Relaxed structures: Co2PdSi2

Films of Co2PdSi2 with (100) faces were cut to different thicknesses. Each has the bulk's composition, and bare surfaces. Indices refer to the conventional cell of the ordered crystal (P4/mbm). The in-plane lattice was held at the bulk's, and all atoms relaxed.

Co2PdSi2 (P4/mbm), relaxed in r2SCAN+rVV10:
{"group": "P4/mbm", "cell": {"a": 6.61, "c": 2.618}, "sites": [["Co", "4g", 0.1419, 0.6419, 0], ["Pd", "2b", 0, 0, 0.5], ["Si", "4h", 0.1506, 0.3494, 0.5]]}

The (100) surface of Co2PdSi2 (P4/mbm), 6.6 Å film, spin-polarized, relaxed in r2SCAN:
10
Lattice="6.6257 0 0 0 2.6244 0 0 0 18.2968" pbc="T T F"
Si 0.989 1.312 6.538
Co 5.633 0 6.55
Pd 3.285 1.312 7.454
Co 0.978 0 8.476
Si 5.679 1.312 8.494
Co 4.291 0 9.821
Si 2.366 1.312 9.803
Pd 6.598 1.312 10.843
Co 2.32 0 11.747
Si 4.302 1.312 11.759

The (100) surface of Co2PdSi2 (P4/mbm), 6.6 Å film, spin-polarized, relaxed in PBEsol:
10
Lattice="6.6041 0 0 0 2.628 0 0 0 18.2968" pbc="T T F"
Co 5.685 0 6.634
Si 0.97 1.314 6.561
Pd 3.233 1.314 7.47
Co 0.979 0 8.515
Si 5.643 1.314 8.484
Co 4.281 0 9.782
Si 2.341 1.314 9.813
Pd 6.535 1.314 10.827
Co 2.383 0 11.663
Si 4.272 1.314 11.735

The (100) surface of Co2PdSi2 (P4/mbm), 6.6 Å film, spin-polarized, relaxed in r2SCAN+rVV10:
10
Lattice="6.6099 0 0 0 2.6183 0 0 0 18.2968" pbc="T T F"
Si 0.989 1.309 6.535
Co 5.614 0 6.553
Pd 3.28 1.309 7.463
Co 0.977 0 8.474
Si 5.664 1.309 8.494
Co 4.282 0 9.823
Si 2.359 1.309 9.803
Pd 6.585 1.309 10.834
Co 2.309 0 11.744
Si 4.294 1.309 11.762

The (100) surface of Co2PdSi2 (P4/mbm), 9.9 Å film, relaxed in r2SCAN:
15
Lattice="6.6257 0 0 0 2.6244 0 0 0 21.599" pbc="T T F"
Si 0.927 1.312 6.549
Co 5.683 0 6.627
Pd 3.189 1.312 7.459
Co 0.926 0 8.488
Si 5.593 1.312 8.477
Co 4.245 0 9.848
Si 2.322 1.312 9.797
Pd 0 1.312 10.799
Co 2.381 0 11.751
Si 4.304 1.312 11.802
Co 5.7 0 13.111
Si 1.033 1.312 13.122
Pd 3.437 1.312 14.14
Co 0.943 0 14.972
Si 5.699 1.312 15.05

The (100) surface of Co2PdSi2 (P4/mbm), 9.9 Å film, relaxed in PBEsol:
15
Lattice="6.6041 0 0 0 2.628 0 0 0 21.599" pbc="T T F"
Co 5.635 0 6.642
Si 0.916 1.314 6.552
Pd 3.182 1.314 7.477
Co 0.928 0 8.495
Si 5.572 1.314 8.486
Si 2.313 1.314 9.798
Co 4.235 0 9.853
Pd 0 1.314 10.799
Co 2.369 0 11.746
Si 4.291 1.314 11.801
Co 5.676 0 13.104
Si 1.032 1.314 13.113
Pd 3.422 1.314 14.122
Co 0.969 0 14.957
Si 5.689 1.314 15.047

The (100) surface of Co2PdSi2 (P4/mbm), 9.9 Å film, relaxed in r2SCAN+rVV10:
15
Lattice="6.6099 0 0 0 2.6183 0 0 0 21.599" pbc="T T F"
Si 0.925 1.309 6.549
Co 5.661 0 6.634
Pd 3.186 1.309 7.469
Co 0.925 0 8.49
Si 5.581 1.309 8.482
Si 2.316 1.309 9.799
Co 4.237 0 9.851
Pd 0 1.309 10.799
Co 2.373 0 11.748
Si 4.294 1.309 11.8
Co 5.685 0 13.109
Si 1.029 1.309 13.117
Pd 3.424 1.309 14.13
Co 0.949 0 14.965
Si 5.685 1.309 15.05

The (100) surface of Co2PdSi2 (P4/mbm), 13.2 Å film, relaxed in r2SCAN:
20
Lattice="6.6257 0 0 0 2.6244 0 0 0 24.9012" pbc="T T F"
Si 0.949 1.312 6.546
Co 5.703 0 6.624
Pd 3.213 1.312 7.452
Co 0.948 0 8.485
Si 5.62 1.312 8.472
Co 4.274 0 9.839
Si 2.347 1.312 9.788
Pd 0.02 1.312 10.812
Co 2.402 0 11.728
Si 4.339 1.312 11.79
Si 1.026 1.312 13.111
Co 5.715 0 13.173
Pd 3.332 1.312 14.089
Co 0.961 0 15.062
Si 5.66 1.312 15.113
Co 4.261 0 16.416
Si 2.307 1.312 16.429
Pd 6.526 1.312 17.45
Co 2.39 0 18.277
Si 4.262 1.312 18.355

The (100) surface of Co2PdSi2 (P4/mbm), 13.2 Å film, relaxed in PBEsol:
20
Lattice="6.6041 0 0 0 2.628 0 0 0 24.9012" pbc="T T F"
Co 5.657 0 6.644
Si 0.939 1.314 6.556
Pd 3.209 1.314 7.475
Co 0.953 0 8.498
Si 5.601 1.314 8.486
Co 4.266 0 9.849
Si 2.342 1.314 9.795
Pd 0.024 1.314 10.814
Co 2.396 0 11.732
Si 4.332 1.314 11.797
Si 1.03 1.314 13.104
Co 5.698 0 13.169
Pd 3.326 1.314 14.087
Co 0.964 0 15.052
Si 5.644 1.314 15.106
Co 4.255 0 16.403
Si 2.299 1.314 16.416
Pd 6.511 1.314 17.426
Co 2.355 0 18.257
Si 4.241 1.314 18.346

The (100) surface of Co2PdSi2 (P4/mbm), 13.2 Å film, relaxed in r2SCAN+rVV10:
20
Lattice="6.6099 0 0 0 2.6183 0 0 0 24.9012" pbc="T T F"
Si 0.948 1.309 6.549
Co 5.682 0 6.633
Pd 3.21 1.309 7.466
Co 0.947 0 8.491
Si 5.608 1.309 8.48
Co 4.265 0 9.845
Si 2.341 1.309 9.794
Pd 0.02 1.309 10.815
Co 2.394 0 11.731
Si 4.328 1.309 11.792
Si 1.023 1.309 13.109
Co 5.699 0 13.171
Pd 3.325 1.309 14.087
Co 0.96 0 15.056
Si 5.646 1.309 15.107
Co 4.252 0 16.411
Si 2.303 1.309 16.421
Pd 6.515 1.309 17.435
Co 2.377 0 18.268
Si 4.253 1.309 18.352
